Relaxed structures: Fe2NiPt

In Fe2NiPt, every Pt atom was replaced by Co or Pd. Each began in the structure of Fe2NiPt, and the atoms and the lattice relaxed within its symmetry.

Fe2NiPt (P4/mmm), spin-polarized, relaxed in LDA (Quantum ESPRESSO):
{"group": "P4/mmm", "cell": {"a": 3.587, "c": 3.642}, "sites": [["Fe", "2f", 0, 0.5, 0], ["Ni", "1b", 0, 0, 0.5], ["Pt", "1d", 0.5, 0.5, 0.5]]}

Fe2NiPt (P4/mmm), spin-polarized, relaxed in SCAN+rVV10 (VASP):
{"group": "P4/mmm", "cell": {"a": 3.65, "c": 3.666}, "sites": [["Fe", "2f", 0, 0.5, 0], ["Ni", "1b", 0, 0, 0.5], ["Pt", "1d", 0.5, 0.5, 0.5]]}

Fe2NiPd (P4/mmm), spin-polarized, relaxed in LDA (Quantum ESPRESSO):
{"group": "P4/mmm", "cell": {"a": 3.573, "c": 3.64}, "sites": [["Fe", "2f", 0, 0.5, 0], ["Ni", "1b", 0, 0, 0.5], ["Pd", "1d", 0.5, 0.5, 0.5]]}

Fe2NiPd (P4/mmm), spin-polarized, relaxed in r2SCAN (VASP):
{"group": "P4/mmm", "cell": {"a": 3.668, "c": 3.708}, "sites": [["Fe", "2f", 0, 0.5, 0], ["Ni", "1b", 0, 0, 0.5], ["Pd", "1d", 0.5, 0.5, 0.5]]}

Fe2NiPd (P4/mmm), spin-polarized, relaxed in SCAN+rVV10 (VASP):
{"group": "P4/mmm", "cell": {"a": 3.648, "c": 3.666}, "sites": [["Fe", "2f", 0, 0.5, 0], ["Ni", "1b", 0, 0, 0.5], ["Pd", "1d", 0.5, 0.5, 0.5]]}

Fe2CoNi (P4/mmm), held on the lattice of Fe2NiPt, spin-polarized, relaxed in PBEsol (VASP):
{"group": "P4/mmm", "cell": {"a": 3.633, "c": 3.679}, "sites": [["Co", "1d", 0.5, 0.5, 0.5], ["Fe", "2f", 0, 0.5, 0], ["Ni", "1b", 0, 0, 0.5]]}

Fe2CoNi (P4/mmm), held on the lattice of Fe2NiPt, spin-polarized, relaxed in SCAN+rVV10 (VASP):
{"group": "P4/mmm", "cell": {"a": 3.65, "c": 3.666}, "sites": [["Co", "1d", 0.5, 0.5, 0.5], ["Fe", "2f", 0, 0.5, 0], ["Ni", "1b", 0, 0, 0.5]]}
